Crystal record: Sr2Cu (C2/m)

The starting structure is a calculated one from the Alexandria database (agm005542039).

Structure relaxed by r2SCAN in our DFT code. Also run on that structure: the hybrid HSE06 (our DFT code). Relaxed separately: PBEsol (our DFT code) and the machine-learned potential SevenNet-l3i5.

Computing times, on virtual CPUs of a shared AMD EPYC server
Method | k-points | One run
r2SCAN (our DFT code) | 9×9×5 | 91 s on 2 CPUs
r2SCAN (VASP) | 9×9×5 | not given
PBEsol (our DFT code) | 9×9×5 | 85 s on 1 CPU
r2SCAN+D3(BJ)-ATM (our DFT code) | 9×9×5 | 80 s on 1 CPU
HSE06 (our DFT code) | 9×9×5 | 88 s on 12 CPUs
SevenNet-l3i5 | n/a | under 1 s on 1 CPU
One run is the wall time to compute the 6-atom cell from scratch, at fixed geometry with those k-points, plus any analysis of its bands, orbitals and charges, which differs between methods.

HSE06 tends to make a metal's bands too wide and its moments too large, so a GGA is often nearer to measurement. The density of states is a broadened average over interpolated bands, and can be 20% or more from the value at the Fermi level itself.

Property | Method and value
Formation energy (eV/atom) | r2SCAN gives −0.043, PBEsol gives −0.039, SevenNet-l3i5 gives −0.080
Volume per atom (Å³) | r2SCAN gives 38.79, PBEsol gives 36.14, SevenNet-l3i5 gives 39.04
Bulk modulus (GPa) | PBEsol gives 17
Density of states at E_F (states/eV per atom) | r2SCAN gives 0.75, HSE06 gives 0.65, PBEsol gives 0.75
Shear modulus (GPa) | PBEsol gives 10
Debye temperature from elasticity (K) | PBEsol gives 167
Highest phonon at Γ (cm⁻¹) | PBEsol gives 178, SevenNet-l3i5 gives 218

It has no band gap in r2SCAN. It has none in HSE06 either.

At 0 K, PBEsol finds no imaginary vibration at the zone centre, though SevenNet-l3i5 finds almost no stiffness against one strain.

data_Sr2Cu
_symmetry_space_group_name_H-M 'C2/m'
_symmetry_Int_Tables_number 12
_cell_length_a 15.789
_cell_length_b 4.349
_cell_length_c 6.888
_cell_angle_alpha 90
_cell_angle_beta 100.21
_cell_angle_gamma 90
loop_
_atom_site_label
_atom_site_fract_x
_atom_site_fract_y
_atom_site_fract_z
Cu1 0.2614 0 0.5849
Sr1 0.0889 0 0.2848
Sr2 0.3405 0 0.1994